Relaxed structures: SnGe4SeTe4

One point defect at a time was put into SnGe4SeTe4: Ge vacancy (site 4 of 4); Te vacancy (site 2 of 4); Se-on-Te antisite (site 2 of 4). The perfect cell has 30 atoms. Its lattice was held, and the atoms relaxed.

SnGe4SeTe4 (Cm), relaxed in rVV10:
{"group": "Cm", "cell": {"a": 7.408, "b": 4.277, "c": 18.676, "beta": 97.6}, "sites": [["Ge", "2a", 0.0029, 0, 0.0079], ["Ge", "2a", 0.1031, 0.5, 0.8087], ["Ge", "2a", 0.2032, 0, 0.6094], ["Ge", "2a", 0.3033, 0.5, 0.4093], ["Se", "2a", 0.0992, 0, 0.2988], ["Sn", "2a", 0.4062, 0, 0.2193], ["Te", "2a", 0.196, 0.5, 0.0882], ["Te", "2a", 0.2964, 0, 0.8892], ["Te", "2a", 0.3965, 0.5, 0.6898], ["Te", "2a", 0.4966, 0, 0.4899]]}

A neutral Ge vacancy (site 4 of 4) in SnGe4SeTe4 (Cm), 30-atom cell, relaxed in rVV10:
29
Lattice="-6.4159 3.7042 0 6.4159 3.7042 0 -2.1386 -1.2347 -18.5125" pbc="T T T"
Ge -4.261 2.484 -18.197
Ge 0.02 2.476 -18.197
Te 2.203 3.699 -16.832
Te -2.111 3.763 -16.832
Te 0.069 0.04 -16.741
Sn 2.13 1.23 -14.601
Sn -2.167 1.262 -14.594
Sn 0.01 4.901 -14.594
Se 0.017 2.423 -13.09
Se -4.309 2.507 -13.09
Se 4.341 2.506 -13.033
Ge -0.055 -0.032 -11.056
Ge -2.173 3.703 -10.998
Ge 2.12 3.675 -10.998
Te -2.156 1.223 -9.51
Te 2.128 1.229 -9.514
Te -0.018 4.93 -9.51
Ge -0.018 2.449 -7.231
Ge -4.304 2.464 -7.231
Ge 4.269 2.465 -7.235
Te -0.011 -0.006 -5.752
Te -2.147 3.695 -5.746
Te 2.127 3.701 -5.746
Ge -2.16 1.248 -3.435
Ge 2.165 1.25 -3.444
Ge 0 4.914 -3.435
Te -4.274 2.485 -1.961
Te 0.015 2.464 -1.961
Te 4.274 2.467 -1.954

A neutral Te vacancy (site 2 of 4) in SnGe4SeTe4 (Cm), 30-atom cell, relaxed in rVV10:
29
Lattice="-6.4159 3.7042 0 6.4159 3.7042 0 -2.1386 -1.2347 -18.5125" pbc="T T T"
Ge -4.274 2.471 -18.391
Ge -0.007 2.468 -18.398
Ge -2.143 6.168 -18.398
Te 0.002 0.003 -16.897
Te -2.136 3.705 -16.912
Te 2.142 3.705 -16.897
Sn -2.142 1.231 -14.43
Sn 2.134 1.233 -14.43
Sn 0.003 4.941 -14.414
Se -4.282 2.467 -12.942
Se 0.014 2.47 -12.947
Se 4.285 2.481 -12.947
Ge -6.424 3.697 -10.874
Ge -2.137 3.705 -10.877
Ge 2.128 3.701 -10.874
Te -2.137 1.228 -9.366
Te 2.134 1.239 -9.366
Te 0.005 4.942 -9.373
Ge -4.036 2.609 -7.095
Ge -0.248 2.605 -7.11
Ge -2.145 5.891 -7.11
Te -6.412 3.701 -5.866
Te 2.137 3.709 -5.866
Ge -2.141 1.201 -3.649
Ge 2.108 1.25 -3.649
Ge 0.033 4.958 -3.648
Te -4.284 2.465 -2.137
Te 0.013 2.471 -2.134
Te 4.285 2.48 -2.134

A neutral Se-on-Te antisite (site 2 of 4) in SnGe4SeTe4 (Cm), 30-atom cell, relaxed in rVV10:
30
Lattice="-6.4159 3.7042 0 6.4159 3.7042 0 -2.1386 -1.2347 -18.5125" pbc="T T T"
Ge -4.278 2.469 -18.367
Ge -0.003 2.469 -18.39
Ge 4.275 2.468 -18.39
Te 0.001 0 -16.893
Te -2.14 3.703 -16.891
Te 2.139 3.705 -16.893
Sn -2.137 1.236 -14.446
Sn 2.141 1.235 -14.446
Sn 0.003 4.941 -14.444
Se -4.275 2.471 -12.969
Se 0.002 2.474 -12.972
Se -2.134 6.173 -12.972
Ge -6.417 3.702 -10.908
Ge -2.139 3.704 -10.912
Ge 2.136 3.704 -10.908
Te -2.138 1.226 -9.414
Te 2.132 1.24 -9.414
Te 0.007 4.943 -9.414
Ge -4.166 2.534 -7.173
Ge -0.111 2.532 -7.175
Ge -2.14 6.046 -7.175
Se -2.137 3.705 -5.817
Te 0.001 0 -5.743
Te 2.139 3.705 -5.743
Ge -2.141 1.221 -3.581
Ge 2.126 1.239 -3.581
Ge 0.008 4.944 -3.581
Te -4.294 2.46 -2.09
Te 0.015 2.461 -2.086
Te 4.277 2.487 -2.086
